Relaxed structures: WRh

Biaxial strain was applied to WRh in the (010) plane. Positive strain is tensile. The atoms and the rest of the lattice relaxed, so that the only stress is the imposed one.

WRh (Pmma), -1.2% biaxial strain in the (010) plane, relaxed in r2SCAN:
{"group": "Pmma", "cell": {"a": 4.372, "b": 2.762, "c": 4.763}, "sites": [["Rh", "2f", 0.25, 0.5, 0.3255], ["W", "2e", 0.25, 0, 0.8266]]}

WRh (Pmma), -1.2% biaxial strain in the (010) plane, relaxed in PBEsol:
{"group": "Pmma", "cell": {"a": 4.356, "b": 2.752, "c": 4.738}, "sites": [["Rh", "2f", 0.25, 0.5, 0.3256], ["W", "2e", 0.25, 0, 0.8262]]}

WRh (Pmma), -1.2% biaxial strain in the (010) plane, relaxed in r2SCAN+SOC:
{"group": "Pmma", "cell": {"a": 4.372, "b": 2.764, "c": 4.761}, "sites": [["Rh", "2f", 0.25, 0.5, 0.3253], ["W", "2e", 0.25, 0, 0.8263]]}

WRh (Pmma), -1.2% biaxial strain in the (010) plane, relaxed in HSE06:
{"group": "Pmma", "cell": {"a": 4.368, "b": 2.753, "c": 4.727}, "sites": [["Rh", "2f", 0.25, 0.5, 0.3236], ["W", "2e", 0.25, 0, 0.825]]}

WRh (Pmma), +1.2% biaxial strain in the (010) plane, relaxed in r2SCAN:
{"group": "Pmma", "cell": {"a": 4.478, "b": 2.724, "c": 4.878}, "sites": [["Rh", "2f", 0.25, 0.5, 0.3261], ["W", "2e", 0.25, 0, 0.8281]]}

WRh (Pmma), +1.2% biaxial strain in the (010) plane, relaxed in PBEsol:
{"group": "Pmma", "cell": {"a": 4.462, "b": 2.715, "c": 4.853}, "sites": [["Rh", "2f", 0.25, 0.5, 0.3262], ["W", "2e", 0.25, 0, 0.8277]]}

WRh (Pmma), +1.2% biaxial strain in the (010) plane, relaxed in r2SCAN+SOC:
{"group": "Pmma", "cell": {"a": 4.478, "b": 2.726, "c": 4.876}, "sites": [["Rh", "2f", 0.25, 0.5, 0.3259], ["W", "2e", 0.25, 0, 0.8278]]}

WRh (Pmma), +1.2% biaxial strain in the (010) plane, relaxed in HSE06:
{"group": "Pmma", "cell": {"a": 4.474, "b": 2.713, "c": 4.841}, "sites": [["Rh", "2f", 0.25, 0.5, 0.3245], ["W", "2e", 0.25, 0, 0.8262]]}

WRh (Pmma), +2.4% biaxial strain in the (010) plane, relaxed in r2SCAN:
{"group": "Pmma", "cell": {"a": 4.531, "b": 2.71, "c": 4.936}, "sites": [["Rh", "2f", 0.25, 0.5, 0.3259], ["W", "2e", 0.25, 0, 0.8287]]}

WRh (Pmma), +2.4% biaxial strain in the (010) plane, relaxed in PBEsol:
{"group": "Pmma", "cell": {"a": 4.514, "b": 2.701, "c": 4.91}, "sites": [["Rh", "2f", 0.25, 0.5, 0.3261], ["W", "2e", 0.25, 0, 0.8283]]}

WRh (Pmma), +2.4% biaxial strain in the (010) plane, relaxed in r2SCAN+SOC:
{"group": "Pmma", "cell": {"a": 4.531, "b": 2.712, "c": 4.934}, "sites": [["Rh", "2f", 0.25, 0.5, 0.3258], ["W", "2e", 0.25, 0, 0.8286]]}

WRh (Pmma), +2.4% biaxial strain in the (010) plane, relaxed in HISS:
{"group": "Pmma", "cell": {"a": 4.516, "b": 2.685, "c": 4.884}, "sites": [["Rh", "2f", 0.25, 0.5, 0.325], ["W", "2e", 0.25, 0, 0.8259]]}

WRh (Pmma), +2.4% biaxial strain in the (010) plane, relaxed in HSE06:
{"group": "Pmma", "cell": {"a": 4.527, "b": 2.696, "c": 4.899}, "sites": [["Rh", "2f", 0.25, 0.5, 0.3254], ["W", "2e", 0.25, 0, 0.8269]]}

WRh (Pmma), +2.4% biaxial strain in the (010) plane, other dimensions held, relaxed in r2SCAN:
{"group": "Pmma", "cell": {"a": 4.531, "b": 2.741, "c": 4.936}, "sites": [["Rh", "2f", 0.25, 0.5, 0.3252], ["W", "2e", 0.25, 0, 0.8286]]}

WRh (Pmma), +2.4% biaxial strain in the (010) plane, other dimensions held, relaxed in PBEsol:
{"group": "Pmma", "cell": {"a": 4.514, "b": 2.731, "c": 4.91}, "sites": [["Rh", "2f", 0.25, 0.5, 0.3254], ["W", "2e", 0.25, 0, 0.828]]}

WRh (Pmma), +2.4% biaxial strain in the (010) plane, other dimensions held, relaxed in r2SCAN+SOC:
{"group": "Pmma", "cell": {"a": 4.531, "b": 2.743, "c": 4.934}, "sites": [["Rh", "2f", 0.25, 0.5, 0.325], ["W", "2e", 0.25, 0, 0.8283]]}

WRh (Pmma), +2.4% biaxial strain in the (010) plane, other dimensions held, relaxed in HSE06:
{"group": "Pmma", "cell": {"a": 4.527, "b": 2.732, "c": 4.899}, "sites": [["Rh", "2f", 0.25, 0.5, 0.3235], ["W", "2e", 0.25, 0, 0.8265]]}
